Relaxed structures: In3As2Sb

In In3As2Sb, every As atom was replaced by N or P. Each began in the structure of In3As2Sb, and the atoms and the lattice relaxed within its symmetry.

In3As2Sb (I-4m2), relaxed in LDA (VASP):
{"group": "I-4m2", "cell": {"a": 4.386, "c": 18.395}, "sites": [["As", "4e", 0, 0, 0.3293], ["In", "2d", 0, 0.5, 0.75], ["In", "4f", 0, 0.5, 0.0911], ["Sb", "2a", 0, 0, 0]]}

In3As2Sb (I-4m2), relaxed in TPSS (VASP):
{"group": "I-4m2", "cell": {"a": 4.478, "c": 18.819}, "sites": [["As", "4e", 0, 0, 0.3294], ["In", "2d", 0, 0.5, 0.75], ["In", "4f", 0, 0.5, 0.0909], ["Sb", "2a", 0, 0, 0]]}

In3N2Sb (I-4m2), relaxed in PBE (Quantum ESPRESSO) (doubtful):
{"group": "I-4m2", "cell": {"a": 3.74, "c": 18.521}, "sites": [["In", "2d", 0, 0.5, 0.75], ["In", "4f", 0, 0.5, 0.1209], ["N", "4e", 0, 0, 0.3154], ["Sb", "2a", 0, 0, 0]]}

In3N2Sb (I-4m2), relaxed in LDA (VASP):
{"group": "I-4m2", "cell": {"a": 3.735, "c": 17.334}, "sites": [["In", "2d", 0, 0.5, 0.75], ["In", "4f", 0, 0.5, 0.1193], ["N", "4e", 0, 0, 0.3159], ["Sb", "2a", 0, 0, 0]]}

In3P2Sb (I-4m2), relaxed in TPSS (VASP):
{"group": "I-4m2", "cell": {"a": 4.37, "c": 18.432}, "sites": [["In", "2d", 0, 0.5, 0.75], ["In", "4f", 0, 0.5, 0.0948], ["P", "4e", 0, 0, 0.3274], ["Sb", "2a", 0, 0, 0]]}

In3P2Sb (I-4m2), held on the lattice of In3As2Sb, relaxed in PBE (Quantum ESPRESSO):
{"group": "I-4m2", "cell": {"a": 4.495, "c": 18.886}, "sites": [["In", "2d", 0, 0.5, 0.75], ["In", "4f", 0, 0.5, 0.0948], ["P", "4e", 0, 0, 0.3274], ["Sb", "2a", 0, 0, 0]]}

In3P2Sb (I-4m2), held on the lattice of In3As2Sb, relaxed in LDA (VASP):
{"group": "I-4m2", "cell": {"a": 4.386, "c": 18.395}, "sites": [["In", "2d", 0, 0.5, 0.75], ["In", "4f", 0, 0.5, 0.0948], ["P", "4e", 0, 0, 0.3275], ["Sb", "2a", 0, 0, 0]]}
